Relaxed structures: HfNbCN

In HfNbCN, every Nb atom was replaced by Ti, V or Zr. Each began in the structure of HfNbCN, and the atoms and the lattice relaxed within its symmetry.

HfNbCN (P-6m2), relaxed in r2SCAN:
{"group": "P-6m2", "cell": {"a": 3.122, "c": 10.865}, "sites": [["C", "2g", 0, 0, 0.1226], ["Hf", "2i", "2/3", "1/3", 0.2428], ["N", "2g", 0, 0, 0.3794], ["Nb", "1c", "1/3", "2/3", 0], ["Nb", "1d", "1/3", "2/3", 0.5]]}

HfTiCN (P-6m2), relaxed in r2SCAN:
{"group": "P-6m2", "cell": {"a": 3.095, "c": 10.6}, "sites": [["C", "2g", 0, 0, 0.1193], ["Hf", "2i", "2/3", "1/3", 0.245], ["N", "2g", 0, 0, 0.3823], ["Ti", "1c", "1/3", "2/3", 0], ["Ti", "1d", "1/3", "2/3", 0.5]]}

HfTiCN (P-6m2), relaxed in PBEsol:
{"group": "P-6m2", "cell": {"a": 3.079, "c": 10.492}, "sites": [["C", "2g", 0, 0, 0.118], ["Hf", "2i", "2/3", "1/3", 0.2454], ["N", "2g", 0, 0, 0.3824], ["Ti", "1c", "1/3", "2/3", 0], ["Ti", "1d", "1/3", "2/3", 0.5]]}

HfVCN (P-6m2), relaxed in PBEsol (doubtful: two programs disagree under PBEsol):
{"group": "P-6m2", "cell": {"a": 3.011, "c": 10.33}, "sites": [["C", "2g", 0, 0, 0.1089], ["Hf", "2i", "2/3", "1/3", 0.2416], ["N", "2g", 0, 0, 0.3841], ["V", "1c", "1/3", "2/3", 0], ["V", "1d", "1/3", "2/3", 0.5]]}

HfZrCN (P-6m2), relaxed in r2SCAN:
{"group": "P-6m2", "cell": {"a": 3.213, "c": 11.038}, "sites": [["C", "2g", 0, 0, 0.1296], ["Hf", "2i", "2/3", "1/3", 0.246], ["N", "2g", 0, 0, 0.3778], ["Zr", "1c", "1/3", "2/3", 0], ["Zr", "1d", "1/3", "2/3", 0.5]]}

HfZrCN (P-6m2), relaxed in PBEsol:
{"group": "P-6m2", "cell": {"a": 3.194, "c": 10.93}, "sites": [["C", "2g", 0, 0, 0.1289], ["Hf", "2i", "2/3", "1/3", 0.2466], ["N", "2g", 0, 0, 0.3776], ["Zr", "1c", "1/3", "2/3", 0], ["Zr", "1d", "1/3", "2/3", 0.5]]}

HfVCN (P-6m2), held on the lattice of HfNbCN, relaxed in r2SCAN:
{"group": "P-6m2", "cell": {"a": 3.122, "c": 10.866}, "sites": [["C", "2g", 0, 0, 0.1116], ["Hf", "2i", "2/3", "1/3", 0.24], ["N", "2g", 0, 0, 0.3824], ["V", "1c", "1/3", "2/3", 0], ["V", "1d", "1/3", "2/3", 0.5]]}

HfVCN (P-6m2), held on the lattice of HfNbCN, relaxed in PBEsol:
{"group": "P-6m2", "cell": {"a": 3.104, "c": 10.779}, "sites": [["C", "2g", 0, 0, 0.1101], ["Hf", "2i", "2/3", "1/3", 0.2401], ["N", "2g", 0, 0, 0.3835], ["V", "1c", "1/3", "2/3", 0], ["V", "1d", "1/3", "2/3", 0.5]]}
